Relaxed structures: CdGeSe2

In CdGeSe2, every Cd atom was replaced by Mg, Hg or Pb. Each began in the structure of CdGeSe2, and the atoms and the lattice relaxed within its symmetry.

CdGeSe2 (P-6m2), unstable to distortion according to a learned potential, relaxed in rVV10:
{"group": "P-6m2", "cell": {"a": 4.23, "c": 16.28}, "sites": [["Cd", "2g", 0, 0, 0.3411], ["Ge", "2i", "2/3", "1/3", 0.0935], ["Se", "2g", 0, 0, 0.1645], ["Se", "2i", "2/3", "1/3", 0.3963]]}

PbGeSe2 (P-6m2), unstable to distortion according to a learned potential, relaxed in rVV10:
{"group": "P-6m2", "cell": {"a": 3.947, "c": 20.437}, "sites": [["Ge", "2i", "2/3", "1/3", 0.084], ["Pb", "2g", 0, 0, 0.3328], ["Se", "2g", 0, 0, 0.1504], ["Se", "2i", "2/3", "1/3", 0.4135]]}

PbGeSe2 (P-6m2), held on the lattice of CdGeSe2, relaxed in rVV10:
{"group": "P-6m2", "cell": {"a": 4.23, "c": 16.283}, "sites": [["Ge", "2i", "2/3", "1/3", 0.0815], ["Pb", "2g", 0, 0, 0.3237], ["Se", "2g", 0, 0, 0.1393], ["Se", "2i", "2/3", "1/3", 0.4132]]}
